Crystal record: SrAc2S2H4 (I4/mmm)

The starting structure is a calculated one, made by putting other elements into a structure from the Materials Project or the Crystallography Open Database and relaxing it with the learned potential PET-OMat.

Method
The geometry is from HSE06 (our DFT code, 590 eV cutoff) under symmetry constraints. Values from r2SCAN (our DFT code) and PBEsol+D3(BJ)+SOC (our DFT code) follow a separate relaxation.

Computing times, on virtual CPUs of a shared AMD EPYC server
Method | k-points | One run
HSE06 (our DFT code) | 6×6×6 | 46 s on 8 CPUs
r2SCAN (our DFT code) | 6×6×6 | 46 s on 1 CPU
PBEsol+D3(BJ)+SOC (our DFT code) | 6×6×6 | 61 s on 1 CPU
r2SCAN+D3(BJ)-ATM (our DFT code) | 6×6×6 | 43 s on 1 CPU
M06-2X (VASP) | 3×3×3 | not given
One run is the wall time to compute the 9-atom cell from scratch, at fixed geometry with those k-points, plus any analysis of its bands, orbitals and charges, which differs between methods.

The formation energy's elemental references include the S8 molecule.

Structure
data_SrAc2S2H4
_symmetry_space_group_name_H-M 'I4/mmm'
_symmetry_Int_Tables_number 139
_cell_length_a 4.187
_cell_length_b 4.187
_cell_length_c 19.502
_cell_angle_alpha 90
_cell_angle_beta 90
_cell_angle_gamma 90
loop_
_atom_site_label
_atom_site_fract_x
_atom_site_fract_y
_atom_site_fract_z
H1 0 0.5 0.0718
S1 0 0 0.1904
Sr1 0 0 0
Ac1 0 0 0.3462

Properties
Band gap (eV): HSE06 gives 2.24, r2SCAN gives 1.72, PBEsol+D3(BJ)+SOC gives 0.79
Formation energy (eV/atom): HSE06 gives −1.360, r2SCAN gives −1.433, PBEsol+D3(BJ)+SOC gives −1.250
Volume per atom (Å³): HSE06 gives 18.99, r2SCAN gives 19.18, PBEsol+D3(BJ)+SOC gives 17.00
Bulk modulus (GPa): PBEsol+D3(BJ)+SOC gives 70

In HSE06 the gap is indirect. M06-2X typically makes a semiconductor's gap 2.3 eV too wide. The hybrid M06-2X in the program VASP disagrees on the band gap, giving 4.23 eV.

Stability
At 0 K, HSE06 finds no imaginary vibration at the zone centre.